Orthorhombic Pb4SSe2Te from first principles

The starting structure is that of PbTe (Fm-3m), with 1/2 of the Te replaced by Se and 1/4 of the Te replaced by S in one ordered arrangement.

How was it computed?
We optimised the atoms and lattice with plane-wave r2SCAN in our DFT code, keeping the symmetry. We then ran the hybrid HSE06 (VASP) on the result. For comparison we relaxed it with PBEsol (our DFT code).

Computing times, on virtual CPUs of a shared AMD EPYC server
Method | k-points | One run
r2SCAN (our DFT code) | 4×4×6 | 46 s on 1 CPU
r2SCAN (GPAW) | 4×4×6 | not given
PBEsol (our DFT code) | 4×4×6 | 28 s on 1 CPU
MS1 (VASP) | 4×4×6 | not given
mBJ (VASP) | 4×4×6 | not given
HSE06 (VASP) | 2×2×3 | not given
MN12-SX (VASP) | 2×2×3 | not given
One run is the wall time to compute the 8-atom cell from scratch, at fixed geometry with those k-points, plus any analysis of its bands, orbitals and charges, which differs between methods.

Spin-orbit coupling is left out of the properties listed below, though the crystal holds Pb and Te. The formation energy's elemental references include the S8 molecule.

Where are the atoms?
data_Pb4SSe2Te
_symmetry_space_group_name_H-M 'Cmmm'
_symmetry_Int_Tables_number 65
_cell_length_a 8.785
_cell_length_b 12.429
_cell_length_c 4.396
_cell_angle_alpha 90
_cell_angle_beta 90
_cell_angle_gamma 90
loop_
_atom_site_label
_atom_site_fract_x
_atom_site_fract_y
_atom_site_fract_z
S1 0 0 0.5
Se1 0.25 0.25 0
Te1 0 0.5 0.5
Pb1 0.2331 0 0
Pb2 0 0.2417 0.5

What does the calculation predict?
Property | r2SCAN | HSE06 | PBEsol
Band gap (eV) | 0.57 | 0.72 | 0.08
Formation energy (eV/atom) | −0.628 | n/a | −0.493
Volume per atom (Å³) | 30.00 | n/a | 28.87
Bulk modulus (GPa) | n/a | n/a | 52
Shear modulus (GPa) | n/a | n/a | 29

In r2SCAN the gap is nearly direct; the valence edge is mainly Te p, Pb s and S p; the conduction edge is mainly Pb p. The hybrid MN12-SX in the program VASP disagrees on the band gap, giving 1.04 eV.

What is known of its stability?
The polar vibrations of monochalcogenides of Ge, Sn or Pb are sensitive to the pseudopotential, the basis and, with a narrow gap or none, the k-mesh. Under one functional, two programs can differ on them by tens of cm⁻¹, and even on whether the cell is stable, so a difference between methods needn't come from the functional. At 0 K, r2SCAN finds no imaginary vibration at the zone centre.